Relaxed structures: In2O3

The crystal structure of In2O3 was changed from Ia-3 to Pnma or R-3c. The composition was held, and the atoms and the lattice relaxed within each structure's symmetry.

In2O3 (Ia-3), relaxed in revPBE (SIESTA):
{"group": "Ia-3", "cell": {"a": 10.422}, "sites": [["In", "8b", 0.25, 0.25, 0.25], ["In", "24d", 0, 0.25, 0.4654], ["O", "48e", 0.1109, 0.1546, 0.6171]]}

In2O3 (Pnma), unstable to distortion according to a learned potential, relaxed in r2SCAN (VASP):
{"group": "Pnma", "cell": {"a": 5.73, "b": 3.165, "c": 13.11}, "sites": [["In", "4c", 0.1998, 0.25, 0.187], ["In", "4c", 0.239, 0.75, 0.4471], ["O", "4c", 0.018, 0.25, 0.4072], ["O", "4c", 0.1201, 0.75, 0.0667], ["O", "4c", 0.1469, 0.25, 0.7767]]}

In2O3 (Pnma), unstable to distortion according to a learned potential, relaxed in revPBE (SIESTA):
{"group": "Pnma", "cell": {"a": 5.909, "b": 3.286, "c": 13.571}, "sites": [["In", "4c", 0.2079, 0.25, 0.1822], ["In", "4c", 0.2342, 0.75, 0.4426], ["O", "4c", 0.011, 0.25, 0.414], ["O", "4c", 0.1074, 0.75, 0.0704], ["O", "4c", 0.1807, 0.25, 0.7751]]}

In2O3 (R-3c), relaxed in revPBE (SIESTA):
{"group": "R-3c", "cell": {"a": 5.65, "c": 14.915}, "sites": [["In", "12c", 0, 0, 0.1422], ["O", "18e", 0, 0.295, 0.75]]}
